Relaxed structures: Rb2TeCl6

In Rb2TeCl6, one Te atom in 4 was replaced by Ga, In or Sb. All runs used one cell of 36 atoms, in which the atoms and the lattice relaxed.

Rb2TeCl6 (I4/m), relaxed in r2SCAN (VASP):
{"group": "I4/m", "cell": {"a": 7.253, "c": 10.37}, "sites": [["Cl", "4e", 0, 0, 0.2458], ["Cl", "8h", 0.2283, 0.2668, 0], ["Rb", "4d", 0, 0.5, 0.25], ["Te", "2a", 0, 0, 0]]}

Rb2TeCl6 (I4/m), relaxed in PBEsol (VASP):
{"group": "I4/m", "cell": {"a": 7.192, "c": 10.313}, "sites": [["Cl", "4e", 0, 0, 0.2465], ["Cl", "8h", 0.2248, 0.2723, 0], ["Rb", "4d", 0, 0.5, 0.25], ["Te", "2a", 0, 0, 0]]}

Ga substituting for Te in Rb2TeCl6 (I4/m), 1 in 4, relaxed in r2SCAN (VASP):
{"group": "I4/m", "cell": {"a": 10.159, "c": 20.418}, "sites": [["Cl", "4e", 0, 0, 0.1169], ["Cl", "4e", 0, 0, 0.3768], ["Cl", "8g", 0, 0.5, 0.1266], ["Cl", "8h", 0.0003, 0.7655, 0], ["Cl", "8h", 0.0003, 0.2483, 0.5], ["Cl", "16i", 0.0129, 0.7471, 0.2506], ["Ga", "2a", 0, 0, 0], ["Rb", "16i", 0.236, 0.2379, 0.118], ["Te", "2b", 0, 0, 0.5], ["Te", "4d", 0, 0.5, 0.25]]}

Ga substituting for Te in Rb2TeCl6 (I4/m), 1 in 4, relaxed in PBEsol (VASP):
{"group": "I4/m", "cell": {"a": 10.071, "c": 20.327}, "sites": [["Cl", "4e", 0, 0, 0.117], ["Cl", "4e", 0, 0, 0.3766], ["Cl", "8g", 0, 0.5, 0.1263], ["Cl", "8h", 0.001, 0.7642, 0], ["Cl", "8h", 0.0011, 0.2499, 0.5], ["Cl", "16i", 0.0211, 0.7482, 0.2506], ["Ga", "2a", 0, 0, 0], ["Rb", "16i", 0.2348, 0.238, 0.1172], ["Te", "2b", 0, 0, 0.5], ["Te", "4d", 0, 0.5, 0.25]]}

In substituting for Te in Rb2TeCl6 (I4/m), 1 in 4, spin-polarized, relaxed in r2SCAN (VASP):
{"group": "I4/m", "cell": {"a": 10.213, "c": 20.534}, "sites": [["Cl", "4e", 0, 0, 0.1232], ["Cl", "4e", 0, 0, 0.3777], ["Cl", "8g", 0, 0.5, 0.1272], ["Cl", "8h", 0, 0.2461, 0.5], ["Cl", "8h", 0.0006, 0.7527, 0], ["Cl", "16i", 0.0187, 0.7459, 0.2512], ["In", "2a", 0, 0, 0], ["Rb", "16i", 0.2367, 0.2393, 0.1189], ["Te", "2b", 0, 0, 0.5], ["Te", "4d", 0, 0.5, 0.25]]}

In substituting for Te in Rb2TeCl6 (I4/m), 1 in 4, spin-polarized, relaxed in PBEsol (VASP):
{"group": "I4/m", "cell": {"a": 10.117, "c": 20.473}, "sites": [["Cl", "4e", 0, 0, 0.1231], ["Cl", "4e", 0, 0, 0.3773], ["Cl", "8g", 0, 0.5, 0.1272], ["Cl", "8h", 0.0004, 0.7516, 0.5], ["Cl", "8h", 0.0014, 0.7513, 0], ["Cl", "16i", 0.0269, 0.7466, 0.251], ["In", "2a", 0, 0, 0], ["Rb", "16i", 0.2362, 0.2396, 0.1175], ["Te", "2b", 0, 0, 0.5], ["Te", "4d", 0, 0.5, 0.25]]}

Sb substituting for Te in Rb2TeCl6 (I4/m), 1 in 4, spin-polarized, relaxed in r2SCAN (VASP):
{"group": "I4/m", "cell": {"a": 10.264, "c": 20.557}, "sites": [["Cl", "4e", 0, 0, 0.1224], ["Cl", "4e", 0, 0, 0.3762], ["Cl", "8g", 0, 0.5, 0.1261], ["Cl", "8h", 0.0012, 0.7549, 0], ["Cl", "8h", 0.0018, 0.752, 0.5], ["Cl", "16i", 0.0081, 0.7479, 0.2498], ["Rb", "16i", 0.2495, 0.2497, 0.1247], ["Sb", "2a", 0, 0, 0], ["Te", "2b", 0, 0, 0.5], ["Te", "4d", 0, 0.5, 0.25]]}

Sb substituting for Te in Rb2TeCl6 (I4/m), 1 in 4, spin-polarized, relaxed in PBEsol (VASP):
{"group": "I4/m", "cell": {"a": 10.155, "c": 20.59}, "sites": [["Cl", "4e", 0, 0, 0.1222], ["Cl", "4e", 0, 0, 0.3766], ["Cl", "8g", 0, 0.5, 0.1265], ["Cl", "8h", 0.0195, 0.2468, 0], ["Cl", "8h", 0.02, 0.2493, 0.5], ["Cl", "16i", 0.0259, 0.7487, 0.2499], ["Rb", "16i", 0.2495, 0.2496, 0.1243], ["Sb", "2a", 0, 0, 0], ["Te", "2b", 0, 0, 0.5], ["Te", "4d", 0, 0.5, 0.25]]}
